Crystal record: PtPd4RuSi3 (Pm)

PtPd4RuSi3 was modelled from PtPd4NiSi3 (Pm; itself made from Pd2Si by substitution) by replacing Ni by Ru.

PBEsol: plane-wave DFT (GPAW), gave the structure
SevenNet-0: machine-learned potential, relaxed for itself

Computing times, on virtual CPUs of a shared server
Method | k-points | One run
PBEsol (GPAW) | 5×9×5 | 2.5 min on 8 CPUs
r2SCAN (VASP) | 5×9×5 | not given
SevenNet-0 | n/a | under 1 s on 1 CPU
One run is the wall time to compute the 9-atom cell from scratch, at fixed geometry with those k-points, plus any analysis of its bands, orbitals and charges, which differs between methods.

The density of states is a broadened average over interpolated bands, and can be 20% or more from the value at the Fermi level itself.

The crystal is monoclinic (Pm). Its primitive cell in extended XYZ format, in Å:
9
Lattice="6.1534 0 -0.3649 0 3.6262 0 -3.3816 0 5.8799" pbc="T T T"
Si 3.161 0 1.691
Si -0.275 0 3.605
Si 6.132 1.813 -0.339
Ru 4.857 1.813 1.88
Pd 0.789 0 1.432
Pd -2.501 0 4.378
Pd 1.124 0 5.5
Pd 1.479 1.813 3.4
Pt 2.474 1.813 0.148

At 0 K, SevenNet-0 finds a vibration that is very soft or unstable.

Property | PBEsol | SevenNet-0
Formation energy (eV/atom) | −0.621 | −0.612
Volume per atom (Å³) | 14.08 | 14.49
Bulk modulus (GPa) | n/a | 162
Density of states at E_F (states/eV per atom) | 0.39 | n/a

It has no band gap in PBEsol, and the states at the Fermi level are mainly Ru d and Pd d.